Crystal record: Ca3MgZn2N2Bi2 (Pm)

Ca3MgZn2N2Bi2 was modelled from Ca2ZnNAs (P21/m) by replacing 25% of the Ca by Cd in an ordered pattern, then replacing Cd by Mg, then replacing As by Bi.

Method
The geometry is from r2SCAN (VASP, 520 eV cutoff) under symmetry constraints. Values from PBEsol (VASP) and the machine-learned potential PET-OMat-S follow a separate relaxation.

Computing times, on virtual CPUs of a shared Intel Xeon server
Method | k-points | One run
r2SCAN (VASP) | 6×9×5 | 3.8 min on 16 CPUs
PBEsol (VASP) | 6×9×5 | 2.9 min on 6 CPUs
r2SCAN+D4 (VASP) | 6×9×5 | 8.9 min on 6 CPUs
HSE06 (VASP) | 6×8×6 | 2 h on 16 CPUs
PET-OMat-S | n/a | under 1 s on 1 CPU
One run is the wall time to compute the 10-atom cell from scratch, at fixed geometry with those k-points, plus any analysis of its bands, orbitals and charges, which differs between methods. HSE06 (VASP) takes its exact exchange from every second k-point along each axis.

Optical values are for the mean permittivity over polarisations, from direct transitions, broadened by 0.1 eV or more, and lack excitons, local fields and phonons. They have a k-mesh of their own (8×12×8), which can leave them a few per cent off. Free electrons have Gaussian fillings of 0.2 eV here, and an assumed damping of 0.1 eV. In tests on known metals, the reflectance of orange or red light was typically 5 points off, but up to 30 in coloured ones such as copper and gold. In tests on known crystals, the index and extinction at 193 nm were typically 0.1 off, and at times 0.6. The density of states is a broadened average over interpolated bands, and can be 20% or more from the value at the Fermi level itself.

Properties
Property | Method and value
Formation energy (eV/atom) | r2SCAN gives −0.670, PBEsol gives −0.596, PET-OMat-S gives −0.547
Volume per atom (Å³) | r2SCAN gives 21.53, PBEsol gives 20.82, PET-OMat-S gives 21.96
Reflectance at 589 nm (%) | r2SCAN gives 36.5, PBEsol gives 41.2
Refractive index at 589 nm | r2SCAN gives 3.93, PBEsol gives 4.22
Extinction coefficient at 193 nm | r2SCAN gives 1.91, PBEsol gives 1.91
Bulk modulus (GPa) | PET-OMat-S gives 41
Density of states at E_F (states/eV per atom) | r2SCAN gives 0.06, PBEsol gives 0.18

It has no band gap in r2SCAN.

Stability
At 0 K, PET-OMat-S finds no imaginary vibration in a supercell of 20 atoms.

Structure
The crystal is monoclinic (Pm). Its primitive cell in POSCAR format:
Ca3MgZn2N2Bi2
1.0
6.979 0 0.0177
0 3.9732 0
-2.4842 0 7.7581
N Mg Ca Zn Bi
2 1 3 2 2
Direct
0.8542 0.75 0.8345
0.1517 0.25 0.1816
0.1386 0.75 0.3367
0.84 0.25 0.6366
0.198 0.75 0.9769
0.8138 0.25 0.027
0.5673 0.75 0.7494
0.4369 0.25 0.2877
0.6905 0.75 0.3002
0.3091 0.25 0.6694